Computed properties of HfPdTe4 (P-3m1)

The starting structure is that of PdTe2 (P-3m1), with 1/2 of the Pd replaced by Hf in one ordered arrangement.

We optimised the atoms and lattice with plane-wave rev-vdW-DF2 in VASP, keeping the symmetry.

Computing times, on virtual CPUs of a shared server
Method | k-points | One run
rev-vdW-DF2 (VASP) | 11×11×3 | 3.9 min on 1 CPU
r2SCAN+rVV10 (VASP) | 11×11×3 | 7.7 min on 1 CPU
One run is the wall time to compute the 6-atom cell from scratch, at fixed geometry with those k-points, plus any analysis of its bands, orbitals and charges, which differs between methods.

The plasma energy is the unscreened one, from the bands' slopes on the Fermi surface, which was sampled on a fine grid of its own, and not on the k-mesh. It is not the plasmon's energy, which is shifted by transitions between bands. Among metals that have been measured, Drude fits to optical data mostly come within 10% of such values for simple and noble metals. They are up to about 40% lower for transition metals and their compounds, and lower still for strongly correlated ones. The mean over directions is a root mean square. Spin-orbit coupling can matter with Hf: in tests on metals with 5d elements, it lowered the plasma energy by 5% typically and 17% at most. The product ρλ of resistivity and mean free path follows from the Fermi surface alone, which was sampled on a fine grid of its own, and not on the k-mesh. It assumes one mean free path λ for all electrons, and gives neither ρ nor λ by itself. The smaller it is, the less resistivity a thin film's or wire's surfaces add. As a guide to real films it is rough: among metals that have been measured, fits to resistivity against thickness match it for some, and are larger for most, at times tenfold. The mean over directions is a harmonic one, and can be far from the value in any one direction: here the values in the basal plane and along c differ by a factor of up to 1.9. Spin-orbit coupling can matter with Hf: in tests on W and Pt, it raised ρλ by 10 to 25%.

Formation energy (eV/atom): rev-vdW-DF2 gives −0.537
Volume per atom (Å³): rev-vdW-DF2 gives 27.63
Drude plasma energy (mean over directions), in eV: rev-vdW-DF2 gives 2.55
Resistivity times mean free path, ρλ (mean over directions), in 10⁻¹⁶ Ω m²: rev-vdW-DF2 gives 38.1

It has no band gap in rev-vdW-DF2, and the states at the Fermi level are mainly Te p and Hf d.

The crystal is trigonal (P-3m1). Its primitive cell in fractional coordinates:
a, b, c = 3.993, 3.993, 12.003 Å; α, β, γ = 90°, 90°, 120°
Pd 0 0 0
Te 0.3333 0.6667 0.1155
Te 0.6667 0.3333 0.354
Te 0.3333 0.6667 0.646
Te 0.6667 0.3333 0.8845
Hf 0 0 0.5